Crystal record: PdPTe (Cm)

The starting structure is that of AuTe2 (C2/m), with Au replaced by Pd and half of the Te replaced by P in one ordered arrangement.

How was it computed?
The geometry is from LDA (VASP, 450 eV cutoff) under symmetry constraints.

Computing times, on virtual CPUs of a shared server
Method | k-points | One run
LDA (VASP) | 12×12×9 | 1.7 min on 1 CPU
One run is the wall time to compute the 3-atom cell from scratch, at fixed geometry with those k-points, plus any analysis of its bands, orbitals and charges, which differs between methods.

The density of states is a broadened average over interpolated bands, and can be 20% or more from the value at the Fermi level itself. The formation energy's elemental references include orthorhombic P. The Fermi velocity is from interpolated bands, which at times puts it 10 to 20% too low.

Where are the atoms?
The crystal is monoclinic (Cm). Its primitive cell in extended XYZ format, in Å:
3
Lattice="-3.4523 -1.8151 0.0006 -3.4523 1.8151 0.0006 0.2924 0 -4.596" pbc="T T T"
P -1.85 0 -3.401
Pd -6.611 0 -4.428
Te -4.764 0 -1.36

What does the calculation predict?
Property | LDA
Formation energy (eV/atom) | −0.207
Volume per atom (Å³) | 19.20
Density of states at E_F (states/eV per atom) | 0.43
Mean Fermi velocity (10⁵ m/s) | 7.6

It has no band gap in LDA, and the states at the Fermi level are mainly Pd d, Te p and P p.

What is known of its stability?
The machine-learned potential MACE-MPA-0 relaxes the crystal into a higher symmetry, or very nearly so.